Relaxed structures: WAs2

The amount of Br in WAs2 was varied, by putting it in place of one As atom (6-fold site) in cells of 36, 18 and 12 atoms. In each cell the atoms and the lattice relaxed.

WAs2 (C2/m), relaxed in HSE03:
{"group": "C2/m", "cell": {"a": 9.032, "b": 3.312, "c": 7.72, "beta": 119.53}, "sites": [["As", "4i", 0.0963, 0.5, 0.8914], ["As", "4i", 0.144, 0, 0.5301], ["W", "4i", 0.1535, 0, 0.2023]]}

Br substituting for As (6-fold site) in WAs2 (C2/m), 4.17% Br, relaxed in r2SCAN:
36
Lattice="0.8059 5.072 6.6901 0.8059 -5.072 6.6901 9.1584 0 0.0729" pbc="T T T"
As 3.282 0 0.738
W 0.634 0 1.398
As 1.535 -1.744 3.145
As 5.858 0 3.073
As 1.535 1.744 3.145
As 3.908 -1.725 3.606
As 3.908 1.725 3.606
Br 8.426 0 3.754
W 4.76 -3.406 5.375
W 4.739 0 5.389
W 4.76 3.406 5.375
W 9.394 -1.794 5.471
W 9.394 1.794 5.471
As 2.122 -3.426 6.014
As 6.664 -1.702 6.015
As 2.077 0 5.974
As 6.664 1.702 6.015
As 2.122 3.426 6.014
As 4.091 -1.686 7.414
As 8.706 0 7.399
As 4.091 1.686 7.414
As 8.679 -3.402 7.478
As 8.679 3.402 7.478
W 5.979 -3.36 8.047
W 1.455 -1.747 8.032
W 6.013 0 8.043
W 1.455 1.747 8.032
W 5.979 3.36 8.047
As 6.875 -1.675 9.833
As 2.281 0 9.775
As 6.875 1.675 9.833
As 9.297 -1.683 10.327
As 4.703 0 10.262
As 9.297 1.683 10.327
W 10.146 0 12.123
As 7.477 0 12.714

Br substituting for As (6-fold site) in WAs2 (C2/m), 4.17% Br, relaxed in PBEsol:
36
Lattice="0.823 4.9862 6.6786 0.823 -4.9862 6.6786 9.1273 0 0.1" pbc="T T T"
As 3.259 0 0.764
W 0.621 0 1.383
As 1.532 -1.705 3.137
As 5.874 0 3.08
As 1.532 1.705 3.137
As 3.906 -1.695 3.61
As 3.906 1.695 3.61
Br 8.404 0 3.737
W 4.759 -3.339 5.385
W 4.748 0 5.39
W 4.759 3.339 5.385
W 9.377 -1.728 5.487
W 9.377 1.728 5.487
As 2.142 -3.356 5.992
As 6.68 -1.667 6.005
As 2.121 0 5.957
As 6.68 1.667 6.005
As 2.142 3.356 5.992
As 4.082 -1.653 7.43
As 8.674 0 7.448
As 4.082 1.653 7.43
As 8.651 -3.334 7.494
As 8.651 3.334 7.494
W 5.986 -3.293 8.041
W 1.466 -1.7 8.015
W 6.016 0 8.042
W 1.466 1.7 8.015
W 5.986 3.293 8.041
As 6.881 -1.648 9.834
As 2.308 0 9.781
As 6.881 1.648 9.834
As 9.299 -1.655 10.342
As 4.721 0 10.266
As 9.299 1.655 10.342
W 10.151 0 12.137
As 7.503 0 12.699

Br substituting for As (6-fold site) in WAs2 (C2/m), 4.17% Br, relaxed in HSE06:
36
Lattice="0.7551 5.005 6.6914 0.7551 -5.005 6.6914 9.0807 0 0.0127" pbc="T T T"
As 3.245 0 0.734
W 0.621 0 1.411
As 5.802 0 3.072
As 1.501 -1.718 3.151
As 1.501 1.718 3.151
As 3.846 -1.705 3.569
As 3.846 1.705 3.569
Br 8.337 0 3.662
W 4.684 -3.363 5.339
W 4.67 0 5.343
W 4.684 3.363 5.339
W 9.265 -1.757 5.39
W 9.265 1.757 5.39
As 2.064 -3.372 5.989
As 6.572 -1.682 5.957
As 2.033 0 5.965
As 6.572 1.682 5.957
As 2.064 3.372 5.989
As 8.553 -3.349 7.43
As 4.009 -1.663 7.423
As 8.572 0 7.365
As 4.009 1.663 7.423
As 8.553 3.349 7.43
W 5.892 -3.328 8.036
W 1.389 -1.719 8.034
W 5.913 0 8.029
W 1.389 1.719 8.034
W 5.892 3.328 8.036
As 6.756 -1.65 9.822
As 2.199 0 9.794
As 6.756 1.65 9.822
As 4.587 0 10.229
As 9.143 -1.657 10.255
As 9.143 1.657 10.255
W 9.974 0 12.061
As 7.337 0 12.664

Br substituting for As (6-fold site) in WAs2 (C2/m), 8.33% Br, relaxed in r2SCAN:
18
Lattice="4.6591 5.115 0.0033 -4.6591 5.115 -0.0033 -3.888 0 6.6635" pbc="T T T"
As -1.292 1.656 0.701
As -1.22 5.115 0.663
As -1.292 8.574 0.701
W -3.811 5.115 1.109
W 0.62 3.276 1.31
W 0.62 6.954 1.31
As 1.213 5.115 2.99
As -3.157 3.458 3.078
As -3.157 6.772 3.078
As -0.729 3.374 3.544
As -0.729 6.856 3.544
Br -5.547 5.115 3.906
W -4.461 3.295 5.382
W 0.037 5.115 5.38
W -4.461 6.935 5.382
As -2.506 1.73 5.967
As -2.613 5.115 5.961
As -2.506 8.5 5.967

Br substituting for As (6-fold site) in WAs2 (C2/m), 8.33% Br, relaxed in PBEsol:
18
Lattice="4.631 5.0182 0.0238 -4.631 5.0182 -0.0238 -3.8352 0 6.6395" pbc="T T T"
As -1.308 1.621 0.711
As -1.232 5.018 0.696
As -1.308 8.416 0.711
W -3.816 5.018 1.126
W 0.619 3.211 1.303
W 0.619 6.825 1.303
As 1.266 5.018 2.988
As -3.129 3.394 3.069
As -3.129 6.643 3.069
As -0.699 3.312 3.537
As -0.699 6.724 3.537
Br -5.481 5.018 3.844
W -4.419 3.245 5.359
W 0.086 5.018 5.366
W -4.419 6.791 5.359
As -2.46 1.681 5.929
As -2.55 5.018 5.92
As -2.46 8.356 5.929

Br substituting for As (6-fold site) in WAs2 (C2/m), 8.33% Br, relaxed in HSE06:
18
Lattice="4.6192 5.0724 -0.0065 -4.6192 5.0724 0.0065 -3.8687 0 6.6581" pbc="T T T"
As -1.285 1.642 0.716
As -1.203 5.072 0.673
As -1.285 8.502 0.716
W -3.783 5.072 1.092
W 0.628 3.255 1.31
W 0.628 6.89 1.31
As 1.204 5.072 2.994
As -3.148 3.445 3.083
As -3.148 6.7 3.083
As -0.743 3.347 3.525
As -0.743 6.798 3.525
Br -5.521 5.072 3.945
W -4.439 3.256 5.369
W 0.02 5.072 5.361
W -4.439 6.889 5.369
As -2.599 5.072 5.942
As -2.481 1.728 5.955
As -2.481 8.417 5.955

Br substituting for As (6-fold site) in WAs2 (C2/m), 12.5% Br, relaxed in r2SCAN:
12
Lattice="-4.6578 1.7477 -0.0774 -0.0034 6.9775 0.0748 -0.9025 -1.8223 -6.6109" pbc="T T T"
As -2.264 -0.095 -5.897
As -2.159 3.414 -5.948
W -4.908 3.264 -5.432
W -4.947 7.048 -5.259
As -4.192 5.081 -3.802
As -3.924 1.751 -3.604
As -1.498 1.711 -3.081
Br -1.574 5.292 -2.79
W -0.573 0.145 -1.237
W -0.645 3.342 -1.233
As -3.284 3.453 -0.743
As -3.415 7.012 -0.653

Br substituting for As (6-fold site) in WAs2 (C2/m), 12.5% Br, relaxed in PBEsol:
12
Lattice="-4.621 1.7225 -0.0955 -0.0047 6.8722 0.0683 -0.9186 -1.7887 -6.5947" pbc="T T T"
As -2.293 -0.073 -5.877
As -2.182 3.357 -5.923
W -4.897 3.213 -5.432
W -4.941 6.956 -5.278
As -4.136 5.021 -3.817
As -3.914 1.725 -3.601
As -1.502 1.686 -3.07
Br -1.573 5.205 -2.804
W -0.589 0.136 -1.229
W -0.619 3.301 -1.249
As -3.248 3.408 -0.777
As -3.372 6.902 -0.674

Br substituting for As (6-fold site) in WAs2 (C2/m), 12.5% Br, relaxed in HSE03:
12
Lattice="-4.6207 1.738 -0.0867 -0.0034 6.9382 0.0788 -0.9103 -1.8161 -6.5909" pbc="T T T"
As -2.28 -0.098 -5.872
As -2.167 3.387 -5.916
W -4.884 3.241 -5.431
W -4.934 7.009 -5.238
As -4.146 5.047 -3.806
As -3.902 1.742 -3.599
As -1.494 1.701 -3.076
Br -1.548 5.257 -2.767
W -0.583 0.143 -1.235
W -0.635 3.324 -1.237
As -3.254 3.429 -0.759
As -3.38 6.979 -0.656

Br substituting for As (6-fold site) in WAs2 (C2/m), 12.5% Br, relaxed in HSE06:
12
Lattice="-4.6149 1.7364 -0.0907 -0.0031 6.9325 0.0795 -0.9153 -1.8153 -6.5855" pbc="T T T"
As -2.286 -0.102 -5.867
As -2.172 3.386 -5.913
W -4.883 3.241 -5.433
W -4.939 7 -5.229
As -4.137 5.041 -3.808
As -3.898 1.742 -3.604
As -1.492 1.701 -3.078
Br -1.542 5.252 -2.755
W -0.583 0.144 -1.239
W -0.638 3.319 -1.234
As -3.252 3.421 -0.759
As -3.377 6.976 -0.661
